Relaxed structures: CaIn2Sb

In CaIn2Sb, every In atom was replaced by Al or Ga. Each began in the structure of CaIn2Sb, and the atoms and the lattice relaxed within its symmetry.

CaIn2Sb (P4/mmm), relaxed in PBEsol (GPAW) (doubtful: the k-mesh, or the interpolation on it, may be too coarse):
{"group": "P4/mmm", "cell": {"a": 4.514, "c": 5.047}, "sites": [["Ca", "1a", 0, 0, 0], ["In", "2e", 0, 0.5, 0.5], ["Sb", "1c", 0.5, 0.5, 0]]}

CaIn2Sb (P4/mmm), relaxed in rev-vdW-DF2 (VASP) (doubtful: the k-mesh, or the interpolation on it, may be too coarse):
{"group": "P4/mmm", "cell": {"a": 4.545, "c": 5.234}, "sites": [["Ca", "1a", 0, 0, 0], ["In", "2e", 0, 0.5, 0.5], ["Sb", "1c", 0.5, 0.5, 0]]}

CaIn2Sb (P4/mmm), relaxed in optPBE-vdW (VASP) (doubtful: the k-mesh, or the interpolation on it, may be too coarse):
{"group": "P4/mmm", "cell": {"a": 4.597, "c": 5.377}, "sites": [["Ca", "1a", 0, 0, 0], ["In", "2e", 0, 0.5, 0.5], ["Sb", "1c", 0.5, 0.5, 0]]}

CaIn2Sb (P4/mmm), relaxed in r2SCAN+SOC (our DFT code) (doubtful: the k-mesh, or the interpolation on it, may be too coarse):
{"group": "P4/mmm", "cell": {"a": 4.543, "c": 5.245}, "sites": [["Ca", "1a", 0, 0, 0], ["In", "2e", 0, 0.5, 0.5], ["Sb", "1c", 0.5, 0.5, 0]]}

CaIn2Sb (P4/mmm), relaxed in LDA (SIESTA) (doubtful: the k-mesh, or the interpolation on it, may be too coarse):
{"group": "P4/mmm", "cell": {"a": 4.479, "c": 4.979}, "sites": [["Ca", "1a", 0, 0, 0], ["In", "2e", 0, 0.5, 0.5], ["Sb", "1c", 0.5, 0.5, 0]]}

CaAl2Sb (P4/mmm), unstable to distortion according to a learned potential, relaxed in PBEsol (GPAW) (doubtful: the k-mesh, or the interpolation on it, may be too coarse):
{"group": "P4/mmm", "cell": {"a": 4.367, "c": 4.599}, "sites": [["Al", "2e", 0, 0.5, 0.5], ["Ca", "1a", 0, 0, 0], ["Sb", "1c", 0.5, 0.5, 0]]}

CaAl2Sb (P4/mmm), unstable to distortion according to a learned potential, relaxed in rev-vdW-DF2 (VASP) (doubtful: the k-mesh, or the interpolation on it, may be too coarse):
{"group": "P4/mmm", "cell": {"a": 4.414, "c": 4.636}, "sites": [["Al", "2e", 0, 0.5, 0.5], ["Ca", "1a", 0, 0, 0], ["Sb", "1c", 0.5, 0.5, 0]]}

CaAl2Sb (P4/mmm), unstable to distortion according to a learned potential, relaxed in optPBE-vdW (VASP) (doubtful: the k-mesh, or the interpolation on it, may be too coarse):
{"group": "P4/mmm", "cell": {"a": 4.468, "c": 4.691}, "sites": [["Al", "2e", 0, 0.5, 0.5], ["Ca", "1a", 0, 0, 0], ["Sb", "1c", 0.5, 0.5, 0]]}

CaAl2Sb (P4/mmm), unstable to distortion according to a learned potential, relaxed in r2SCAN+SOC (our DFT code) (doubtful: the k-mesh, or the interpolation on it, may be too coarse):
{"group": "P4/mmm", "cell": {"a": 4.392, "c": 4.669}, "sites": [["Al", "2e", 0, 0.5, 0.5], ["Ca", "1a", 0, 0, 0], ["Sb", "1c", 0.5, 0.5, 0]]}

CaAl2Sb (P4/mmm), unstable to distortion according to a learned potential, relaxed in HSE06 (our DFT code) (doubtful: the k-mesh, or the interpolation on it, may be too coarse):
{"group": "P4/mmm", "cell": {"a": 4.45, "c": 4.607}, "sites": [["Al", "2e", 0, 0.5, 0.5], ["Ca", "1a", 0, 0, 0], ["Sb", "1c", 0.5, 0.5, 0]]}

CaAl2Sb (P4/mmm), unstable to distortion according to a learned potential, relaxed in LDA (SIESTA) (doubtful: the k-mesh, or the interpolation on it, may be too coarse):
{"group": "P4/mmm", "cell": {"a": 4.329, "c": 4.55}, "sites": [["Al", "2e", 0, 0.5, 0.5], ["Ca", "1a", 0, 0, 0], ["Sb", "1c", 0.5, 0.5, 0]]}

CaGa2Sb (P4/mmm), unstable to distortion according to a learned potential, relaxed in PBEsol (GPAW) (doubtful: the k-mesh, or the interpolation on it, may be too coarse):
{"group": "P4/mmm", "cell": {"a": 4.446, "c": 4.487}, "sites": [["Ca", "1a", 0, 0, 0], ["Ga", "2e", 0, 0.5, 0.5], ["Sb", "1c", 0.5, 0.5, 0]]}

CaGa2Sb (P4/mmm), unstable to distortion according to a learned potential, relaxed in rev-vdW-DF2 (VASP) (doubtful: the k-mesh, or the interpolation on it, may be too coarse):
{"group": "P4/mmm", "cell": {"a": 4.49, "c": 4.568}, "sites": [["Ca", "1a", 0, 0, 0], ["Ga", "2e", 0, 0.5, 0.5], ["Sb", "1c", 0.5, 0.5, 0]]}

CaGa2Sb (P4/mmm), unstable to distortion according to a learned potential, relaxed in optPBE-vdW (VASP) (doubtful: the k-mesh, or the interpolation on it, may be too coarse):
{"group": "P4/mmm", "cell": {"a": 4.546, "c": 4.671}, "sites": [["Ca", "1a", 0, 0, 0], ["Ga", "2e", 0, 0.5, 0.5], ["Sb", "1c", 0.5, 0.5, 0]]}

CaGa2Sb (P4/mmm), unstable to distortion according to a learned potential, relaxed in r2SCAN+SOC (our DFT code) (doubtful: the k-mesh, or the interpolation on it, may be too coarse):
{"group": "P4/mmm", "cell": {"a": 4.488, "c": 4.561}, "sites": [["Ca", "1a", 0, 0, 0], ["Ga", "2e", 0, 0.5, 0.5], ["Sb", "1c", 0.5, 0.5, 0]]}

CaGa2Sb (P4/mmm), unstable to distortion according to a learned potential, relaxed in HSE06 (our DFT code) (doubtful: the k-mesh, or the interpolation on it, may be too coarse):
{"group": "P4/mmm", "cell": {"a": 4.519, "c": 4.562}, "sites": [["Ca", "1a", 0, 0, 0], ["Ga", "2e", 0, 0.5, 0.5], ["Sb", "1c", 0.5, 0.5, 0]]}

CaGa2Sb (P4/mmm), unstable to distortion according to a learned potential, relaxed in LDA (SIESTA) (doubtful: the k-mesh, or the interpolation on it, may be too coarse):
{"group": "P4/mmm", "cell": {"a": 4.401, "c": 4.435}, "sites": [["Ca", "1a", 0, 0, 0], ["Ga", "2e", 0, 0.5, 0.5], ["Sb", "1c", 0.5, 0.5, 0]]}

CaAl2Sb (P4/mmm), held on the lattice of CaIn2Sb, relaxed in r2SCAN (our DFT code) (doubtful: the k-mesh, or the interpolation on it, may be too coarse):
{"group": "P4/mmm", "cell": {"a": 4.538, "c": 5.272}, "sites": [["Al", "2e", 0, 0.5, 0.5], ["Ca", "1a", 0, 0, 0], ["Sb", "1c", 0.5, 0.5, 0]]}

CaAl2Sb (P4/mmm), held on the lattice of CaIn2Sb, relaxed in PBEsol (GPAW) (doubtful: the k-mesh, or the interpolation on it, may be too coarse):
{"group": "P4/mmm", "cell": {"a": 4.514, "c": 5.047}, "sites": [["Al", "2e", 0, 0.5, 0.5], ["Ca", "1a", 0, 0, 0], ["Sb", "1c", 0.5, 0.5, 0]]}

CaAl2Sb (P4/mmm), held on the lattice of CaIn2Sb, relaxed in rev-vdW-DF2 (VASP) (doubtful: the k-mesh, or the interpolation on it, may be too coarse):
{"group": "P4/mmm", "cell": {"a": 4.545, "c": 5.234}, "sites": [["Al", "2e", 0, 0.5, 0.5], ["Ca", "1a", 0, 0, 0], ["Sb", "1c", 0.5, 0.5, 0]]}

CaAl2Sb (P4/mmm), held on the lattice of CaIn2Sb, relaxed in optPBE-vdW (VASP) (doubtful: the k-mesh, or the interpolation on it, may be too coarse):
{"group": "P4/mmm", "cell": {"a": 4.597, "c": 5.377}, "sites": [["Al", "2e", 0, 0.5, 0.5], ["Ca", "1a", 0, 0, 0], ["Sb", "1c", 0.5, 0.5, 0]]}

CaAl2Sb (P4/mmm), held on the lattice of CaIn2Sb, relaxed in r2SCAN+SOC (our DFT code) (doubtful: the k-mesh, or the interpolation on it, may be too coarse):
{"group": "P4/mmm", "cell": {"a": 4.543, "c": 5.245}, "sites": [["Al", "2e", 0, 0.5, 0.5], ["Ca", "1a", 0, 0, 0], ["Sb", "1c", 0.5, 0.5, 0]]}

CaAl2Sb (P4/mmm), held on the lattice of CaIn2Sb, relaxed in HSE06 (our DFT code) (doubtful: the k-mesh, or the interpolation on it, may be too coarse):
{"group": "P4/mmm", "cell": {"a": 4.625, "c": 5.108}, "sites": [["Al", "2e", 0, 0.5, 0.5], ["Ca", "1a", 0, 0, 0], ["Sb", "1c", 0.5, 0.5, 0]]}

CaAl2Sb (P4/mmm), held on the lattice of CaIn2Sb, relaxed in LDA (SIESTA) (doubtful: the k-mesh, or the interpolation on it, may be too coarse):
{"group": "P4/mmm", "cell": {"a": 4.48, "c": 4.979}, "sites": [["Al", "2e", 0, 0.5, 0.5], ["Ca", "1a", 0, 0, 0], ["Sb", "1c", 0.5, 0.5, 0]]}
